Relaxed structures: Te

A uniaxial stress strained pure Te along [1-100]. Positive strain is tensile. The atoms and the rest of the lattice relaxed, so that the only stress is the imposed one.

Te (P3221), -1.6% uniaxial strain along [1-100], relaxed in PBEsol (VASP):
{"group": "C2", "cell": {"a": 7.351, "b": 4.334, "c": 5.988, "beta": 90.52}, "sites": [["Te", "2a", 0, 0.2845, 0], ["Te", "4c", 0.1435, 0.8578, 0.3334]]}

Te (P3221), -0.8% uniaxial strain along [1-100], relaxed in PBEsol (VASP):
{"group": "C2", "cell": {"a": 7.41, "b": 4.323, "c": 5.975, "beta": 90.26}, "sites": [["Te", "2a", 0, 0.2847, 0], ["Te", "4c", 0.143, 0.8577, 0.3334]]}

Te (P3221), +0.8% uniaxial strain along [1-100], relaxed in PBEsol (VASP):
{"group": "C2", "cell": {"a": 7.53, "b": 4.306, "c": 5.948, "beta": 90.24}, "sites": [["Te", "2a", 0, 0.7151, 0], ["Te", "4c", 0.1418, 0.1424, 0.6667]]}

Te (P3221), +1.6% uniaxial strain along [1-100], relaxed in PBEsol (VASP):
{"group": "C2", "cell": {"a": 7.59, "b": 4.298, "c": 5.935, "beta": 90.49}, "sites": [["Te", "2a", 0, 0.7151, 0], ["Te", "4c", 0.1411, 0.1425, 0.6667]]}

Te (P3221), +1.6% uniaxial strain along [1-100], other dimensions held, relaxed in PBEsol (VASP):
{"group": "C2", "cell": {"a": 7.59, "b": 4.313, "c": 5.962, "beta": 90.0}, "sites": [["Te", "2a", 0, 0.7158, 0], ["Te", "4c", 0.1398, 0.1421, 0.6662]]}
